Trigonal KRbO8I2 from first principles

This crystal was modelled from CsNaO8I2 (R-3m; itself made from CsKO8Cl2 by substitution) by replacing Cs by K, then replacing Na by Rb.

PBEsol: plane-wave DFT (VASP), gave the structure
MACE-MPA-0: machine-learned potential, relaxed for itself
LAK: meta-GGA DFT (VASP), at the PBEsol geometry

Computing times, on virtual CPUs of a shared server
Method | k-points | One run
PBEsol (VASP) | 5×5×5 | 3.7 min on 1 CPU
LAK (VASP) | 5×5×5 | 8.2 min on 2 CPUs
MACE-MPA-0 | n/a | under 1 s on 1 CPU
One run is the wall time to compute the 12-atom cell from scratch, at fixed geometry with those k-points, plus any analysis of its bands, orbitals and charges, which differs between methods.

A machine-learned potential finds that this structure, once disturbed, distorts and gains at least 20 meV per atom. Spin-orbit coupling is left out of the properties listed below, though the crystal holds I. The formation energy's elemental references include the I2 molecule.

Property | Method and value
Band gap (eV) | PBEsol gives 2.42, LAK gives 3.10
Formation energy (eV/atom) | PBEsol gives −0.763, MACE-MPA-0 gives −0.878
Volume per atom (Å³) | PBEsol gives 21.04, MACE-MPA-0 gives 23.88
Harmonic-mean electron mass (m_e) | PBEsol gives 0.787
Harmonic-mean hole mass (m_e) | PBEsol gives 3.49

In PBEsol the gap is indirect; the valence edge is mainly O p; the conduction edge is mainly O p. In GPAW, PBEsol gives a band gap of 2.65 eV and a formation energy of −0.543 eV/atom. Local-orbital PBEsol in the program SIESTA disagrees on the formation energy, giving −0.493 eV/atom.

At 0 K, MACE-MPA-0 finds it unstable, with imaginary vibration at the zone centre (down to 50i cm⁻¹).

data_KRbO8I2
_symmetry_space_group_name_H-M 'R-3m'
_symmetry_Int_Tables_number 166
_cell_length_a 6.609
_cell_length_b 6.609
_cell_length_c 20.023
_cell_angle_alpha 90
_cell_angle_beta 90
_cell_angle_gamma 120
loop_
_atom_site_label
_atom_site_fract_x
_atom_site_fract_y
_atom_site_fract_z
O1 0.3725 0.1863 0.0925
O2 0 0 0.3603
Rb1 0 0 0
I1 0 0 0.2707
K1 0 0 0.5